Relaxed structures: MoSe2

Sheets with different numbers of (0001) layers were taken from layered MoSe2, stacked as in the bulk. Each sheet stands free in vacuum, and its atoms and in-plane lattice relaxed.

A sheet of MoSe2 (R3m), 1 layer, relaxed in PBE+D3(BJ) (GPAW):
3
Lattice="3.28 0 0 -1.64 2.8406 0 0 0 16.345" pbc="T T F"
Se 0 1.894 6.496
Mo 0 0 8.172
Se 0 1.894 9.848

A sheet of MoSe2 (R3m), 1 layer, relaxed in LDA (SIESTA):
3
Lattice="3.2701 0 0 -1.635 2.832 0 0 0 16.345" pbc="T T F"
Se 0 1.888 6.492
Mo 0 0 8.172
Se 0 1.888 9.852

A sheet of MoSe2 (R3m), 2 layers, relaxed in PBE+D3(BJ) (GPAW):
6
Lattice="3.2801 0 0 -1.6401 2.8407 0 0 0 22.6724" pbc="T T F"
Se 0 1.894 6.485
Mo 0 0 8.159
Se 0 1.894 9.833
Se 0 0 12.839
Mo 1.64 0.947 14.512
Se 0 0 16.187

A sheet of MoSe2 (R3m), 2 layers, relaxed in LDA (SIESTA):
6
Lattice="3.273 0 0 -1.6365 2.8345 0 0 0 22.6724" pbc="T T F"
Se 0 1.89 6.485
Mo 0 0 8.163
Se 0 1.89 9.844
Se 0 0 12.829
Mo 1.637 0.945 14.508
Se 0 0 16.187

A sheet of MoSe2 (R3m), 3 layers, relaxed in PBE+D3(BJ) (GPAW):
9
Lattice="3.2801 0 0 -1.6401 2.8407 0 0 0 28.9998" pbc="T T F"
Se 0 1.894 6.478
Mo 0 0 8.152
Se 0 1.894 9.826
Se 0 0 12.828
Mo 1.64 0.947 14.498
Se 0 0 16.172
Se 1.64 0.947 19.174
Mo 0 1.894 20.846
Se 1.64 0.947 22.522

A sheet of MoSe2 (R3m), 3 layers, relaxed in LDA (SIESTA):
9
Lattice="3.2743 0 0 -1.6371 2.8356 0 0 0 28.9998" pbc="T T F"
Se 0 1.89 6.48
Mo 0 0 8.158
Se 0 1.89 9.838
Se 0 0 12.821
Mo 1.637 0.945 14.498
Se 0 0 16.177
Se 1.637 0.945 19.163
Mo 0 1.89 20.841
Se 1.637 0.945 22.52

A sheet of MoSe2 (R3m), 4 layers, relaxed in PBE+D3(BJ) (GPAW):
12
Lattice="3.2802 0 0 -1.6401 2.8407 0 0 0 35.3272" pbc="T T F"
Se 0 1.894 6.473
Mo 0 0 8.147
Se 0 1.894 9.821
Se 0 0 12.822
Mo 1.64 0.947 14.492
Se 0 0 16.166
Se 1.64 0.947 19.162
Mo 0 1.894 20.832
Se 1.64 0.947 22.506
Se 0 1.894 25.506
Mo 0 0 27.178
Se 0 1.894 28.854

A sheet of MoSe2 (R3m), 4 layers, relaxed in LDA (SIESTA):
12
Lattice="3.2746 0 0 -1.6373 2.8359 0 0 0 35.3272" pbc="T T F"
Se 0 1.891 6.472
Mo 0 0 8.15
Se 0 1.891 9.829
Se 0 0 12.81
Mo 1.637 0.945 14.487
Se 0 0 16.167
Se 1.637 0.945 19.159
Mo 0 1.891 20.836
Se 1.637 0.945 22.516
Se 0 1.891 25.498
Mo 0 0 27.177
Se 0 1.891 28.855
